Orthorhombic PdPt4Ag3 from first principles

This crystal was derived from Pt5Ag3 (Amm2) by replacing 20% of the Pt by Pd in an ordered pattern.

Method
The geometry is from r2SCAN (our DFT code, 500 eV cutoff) under symmetry constraints. Single-point runs followed with the hybrid HSE06 (our DFT code). Values from PBEsol (our DFT code) and the machine-learned potential PET-OMAD-S follow a separate relaxation.

Computing times, on virtual CPUs of a shared Intel Xeon server
Method | k-points | One run
r2SCAN (our DFT code) | 15×8×8 | 5.3 min on 6 CPUs
r2SCAN (VASP) | 15×8×8 | not given
PBEsol (our DFT code) | 15×8×8 | 3.1 min on 4 CPUs
HSE06 (our DFT code) | 12×7×7 | 4 min on 16 CPUs
PET-OMAD-S | n/a | under 1 s on 1 CPU
One run is the wall time to compute the 8-atom cell from scratch, at fixed geometry with those k-points, plus any analysis of its bands, orbitals and charges, which differs between methods.

HSE06 tends to make a metal's bands too wide and its moments too large, so a GGA is often nearer to measurement. The density of states is a broadened average over interpolated bands, and can be 20% or more from the value at the Fermi level itself.

Structure
data_PdPt4Ag3
_symmetry_space_group_name_H-M 'Amm2'
_symmetry_Int_Tables_number 38
_cell_length_a 2.78
_cell_length_b 16.124
_cell_length_c 5.651
_cell_angle_alpha 90
_cell_angle_beta 90
_cell_angle_gamma 90
loop_
_atom_site_label
_atom_site_fract_x
_atom_site_fract_y
_atom_site_fract_z
Ag1 0 0 0.4727
Ag2 0.5 0.3784 0.2279
Pd1 0 0 0.994
Pt1 0 0.2486 0.4726
Pt2 0.5 0.1304 0.2215

Properties
Formation energy (eV/atom): r2SCAN gives −0.046, PBEsol gives −0.021, PET-OMAD-S gives −0.008
Volume per atom (Å³): r2SCAN gives 15.83, PBEsol gives 15.44, PET-OMAD-S gives 15.44
Bulk modulus (GPa): PET-OMAD-S gives 188
Density of states within 0.4 eV of E_F (states/eV per atom): r2SCAN gives 0.72, HSE06 gives 0.54, PBEsol gives 0.77

It has no band gap in r2SCAN, and the states at the Fermi level are mainly Pt d. It has none in HSE06 either.

Stability
At 0 K, PET-OMAD-S finds no imaginary vibration in a supercell of 32 atoms. Its r2SCAN energy of mixing from Pt5Ag3 and Pd5Ag3 in the Amm2 structure is −6 meV/atom.